Relaxed structures: CuBS2

Films of CuBS2 with (110) faces were cut to different thicknesses. Each has the bulk's composition, and bare surfaces. Indices refer to the conventional cell of the ordered crystal (I-42d). The in-plane lattice was held at the bulk's, and all atoms relaxed.

The (110) surface of CuBS2 (I-42d), 3.6 Å film, relaxed in PBE (GPAW):
8
Lattice="5.7667 0.0034 0 -1.3808 5.599 0 0 0 15.1662" pbc="T T F"
S 1.19 3.826 6.158
S 4.716 0.574 6.925
B 1.651 5.254 7.181
Cu -0.572 2.949 7.285
Cu 2.311 2.951 7.881
B -1.232 5.253 7.985
S 1.833 0.573 8.241
S 4.073 3.828 9.008

The (110) surface of CuBS2 (I-42d), 5.3 Å film, relaxed in PBE (GPAW):
12
Lattice="5.7667 0.0034 0 -1.3808 5.599 0 0 0 16.9413" pbc="T T F"
S 1.275 3.751 6.288
S 4.728 0.425 6.859
Cu -0.54 2.665 7.029
B 1.608 5.274 7.177
S 1.796 0.691 8.191
B 5.738 0.026 8.471
Cu 1.872 3.052 8.471
S 4.146 3.693 8.751
B -0.348 2.776 9.764
Cu 1.669 5.487 9.912
S 5.108 0.911 10.082
S 1.051 3.464 10.653

The (110) surface of CuBS2 (I-42d), 7.1 Å film, relaxed in PBE (GPAW):
16
Lattice="5.7667 0.0034 0 -1.3808 5.599 0 0 0 18.7163" pbc="T T F"
S 1.264 3.823 6.168
S 4.76 0.422 6.856
Cu -0.48 2.659 6.954
B 1.636 5.253 7.196
Cu 2.062 3.068 8.183
S 1.858 0.659 8.31
B -0.008 0.031 8.463
S 4.259 3.693 8.684
S 4.949 0.893 10.033
B -0.698 2.83 10.254
S 1.168 3.459 10.406
Cu 2.752 0.269 10.533
B 2.326 2.453 11.52
Cu -1.17 5.459 11.762
S 4.069 3.221 11.86
S 1.955 1.024 12.549
